Relaxed structures: PbSe

In PbSe, every Pb atom was replaced by Mg, Ge, Cd or Sn. Each began in the structure of PbSe, and the atoms and the lattice relaxed within its symmetry.

SnSe (Fm-3m), held on the lattice of PbSe, relaxed in PBEsol (GPAW):
{"group": "Fm-3m", "cell": {"a": 6.093}, "sites": [["Se", "4b", 0, 0, 0.5], ["Sn", "4a", 0, 0, 0]]}

SnSe (Fm-3m), held on the lattice of PbSe, relaxed in r2SCAN (VASP):
{"group": "Fm-3m", "cell": {"a": 6.178}, "sites": [["Se", "4b", 0, 0, 0.5], ["Sn", "4a", 0, 0, 0]]}
